Relaxed structures: HgMgSe2

In HgMgSe2, one Mg atom in 9 was replaced by Sb or Au. All runs used one cell of 36 atoms, in which the atoms and the lattice relaxed.

Sb substituting for Mg in HgMgSe2 (P3m1), 1 in 9, relaxed in r2SCAN (VASP):
{"group": "R3m", "cell": {"a": 13.056, "c": 20.845}, "sites": [["Hg", "9b", 0.2162, 0.1081, 0.0564], ["Hg", "9b", 0.2184, 0.4369, 0.3845], ["Hg", "9b", 0.2203, 0.1101, 0.3925], ["Mg", "3a", 0, 0, 0.2222], ["Mg", "3a", 0, 0, 0.5586], ["Mg", "18c", 0.0032, 0.34, 0.8886], ["Sb", "3a", 0, 0, 0.8665], ["Se", "3a", 0, 0, 0.3464], ["Se", "3a", 0, 0, 0.6836], ["Se", "3a", 0, 0, 0.9997], ["Se", "9b", 0.2104, 0.4207, 0.5159], ["Se", "9b", 0.2201, 0.11, 0.1859], ["Se", "9b", 0.2204, 0.1102, 0.5214], ["Se", "18c", 0.0017, 0.338, 0.6787]]}

Sb substituting for Mg in HgMgSe2 (P3m1), 1 in 9, relaxed in PBEsol (Quantum ESPRESSO):
{"group": "R3m", "cell": {"a": 13.054, "c": 20.552}, "sites": [["Hg", "9b", 0.2187, 0.1093, 0.3919], ["Hg", "9b", 0.2191, 0.4382, 0.385], ["Hg", "9b", 0.222, 0.111, 0.0524], ["Mg", "3a", 0, 0, 0.2202], ["Mg", "3a", 0, 0, 0.5601], ["Mg", "18c", 0.0035, 0.3289, 0.2212], ["Sb", "3a", 0, 0, 0.8709], ["Se", "3a", 0, 0, 0.0031], ["Se", "3a", 0, 0, 0.3464], ["Se", "3a", 0, 0, 0.6871], ["Se", "9b", 0.211, 0.4221, 0.5173], ["Se", "9b", 0.2196, 0.1098, 0.5215], ["Se", "9b", 0.2196, 0.1098, 0.1834], ["Se", "18c", 0.0041, 0.3339, 0.0134]]}

Au substituting for Mg in HgMgSe2 (P3m1), 1 in 9, spin-polarized, relaxed in r2SCAN (VASP):
{"group": "R3m", "cell": {"a": 12.885, "c": 20.934}, "sites": [["Au", "3a", 0, 0, 0.886], ["Hg", "9b", 0.2205, 0.1102, 0.057], ["Hg", "9b", 0.2212, 0.1106, 0.7257], ["Hg", "9b", 0.2216, 0.4431, 0.0568], ["Mg", "3a", 0, 0, 0.2206], ["Mg", "3a", 0, 0, 0.5529], ["Mg", "18c", 0.0001, 0.3332, 0.8864], ["Se", "3a", 0, 0, 0.0087], ["Se", "3a", 0, 0, 0.3441], ["Se", "3a", 0, 0, 0.6768], ["Se", "9b", 0.2209, 0.4418, 0.5183], ["Se", "9b", 0.2216, 0.1108, 0.1848], ["Se", "9b", 0.2221, 0.4443, 0.1846], ["Se", "18c", 0.0004, 0.3329, 0.6769]]}

Au substituting for Mg in HgMgSe2 (P3m1), 1 in 9, spin-polarized, relaxed in PBEsol (Quantum ESPRESSO):
{"group": "R3m", "cell": {"a": 12.841, "c": 20.764}, "sites": [["Au", "3a", 0, 0, 0.8853], ["Hg", "9b", 0.2188, 0.1094, 0.0573], ["Hg", "9b", 0.2214, 0.4428, 0.056], ["Hg", "9b", 0.2218, 0.1109, 0.7246], ["Mg", "3a", 0, 0, 0.221], ["Mg", "3a", 0, 0, 0.5529], ["Mg", "18c", 0.0009, 0.3337, 0.553], ["Se", "3a", 0, 0, 0.0081], ["Se", "3a", 0, 0, 0.3454], ["Se", "3a", 0, 0, 0.6779], ["Se", "9b", 0.2217, 0.1108, 0.1849], ["Se", "9b", 0.2221, 0.4442, 0.1841], ["Se", "9b", 0.2222, 0.1111, 0.8511], ["Se", "18c", 0, 0.3346, 0.3447]]}
